Trigonal Eu2ZnB6O12 from first principles

The starting structure is that of Ba2MgB6O12 (R-3), with Ba replaced by Eu, and Mg replaced by Zn.

Method
VASP relaxed the atoms and the lattice in PBE+U, with PBE PAW potentials (B, O, Zn, Eu), a 520 eV cutoff, Gaussian smearing of 0.05 eV, U = 6 eV on Eu f and 4×4×4 k-points along the computed cell's own vectors. The spins are collinear and spin–orbit coupling is left out, so no moment has an orbital part. An atom's moment is the part within a sphere round it, so the atoms' moments needn't add up to the cell's. In a test, a search of spin orders like the one below ended with antiparallel spins for three in four known antiferromagnets, and with parallel ones for seven in eight ferromagnets.

Computing times, on virtual CPUs of a shared server
Method | k-points | Work | Runs | Total CPU time
PBE+U (VASP) | 4×4×4 | 1 cell of 21 atoms, relaxed | 3 | 51 min
A total includes any relaxation, mostly from another method's geometry, and further runs for band edges, spin states, other properties or references, whose cells and meshes can differ.

The PBE+U formation energy is against the pure elements, each relaxed by the same method. It includes the fitted corrections of Wang et al. (2021) that the Materials Project uses: −0.687 eV for each O. In a test on known compounds, such values lay typically 0.05 eV per atom from measured enthalpies, and over 0.18 in one case of ten. It doesn't show whether the crystal is stable against other compounds.

Structure
The crystal is trigonal, R-3 (No. 148, hexagonal axes), with a = 6.978 Å, c = 16.741 Å. These and the sites are of the conventional cell, and the computed one has 21 atoms.

Element | Site | Position | Spin moment in PBE+U (μB)
B | 18f | 0.2823, 0.4409, 0.0793 | 0.00
O | 18f | 0.2448, 0.2338, 0.0833 | −0.01
O | 18f | 0.0489, 0.2186, 0.4120 | 0.00
Zn | 3a | 0, 0, 0 | 0.00
Eu | 6c | 0, 0, 0.2020 | 6.74

Results
Property | Method and value
Net spin moment of the 21-atom cell | PBE+U gives 14.00 μB
Formation energy | PBE+U gives −2.883 eV/atom
Volume | PBE+U gives 11.21 Å³ per atom

In PBE+U the state given has parallel spins, and a gap at the computed k-points. Its spins started with sizes of 7 μB on Eu. The crystal was first relaxed from a start with parallel spins, and one other pattern of signs was then tried at that geometry. The first state is the one given. The other had antiparallel spins that cancel, and lay within 1 meV per atom of Eu of it, above or below. So small a difference leaves the true order open. The relaxation kept the symmetry of the atoms and their starting spins. Any distortions of under 0.02 Å were then averaged out.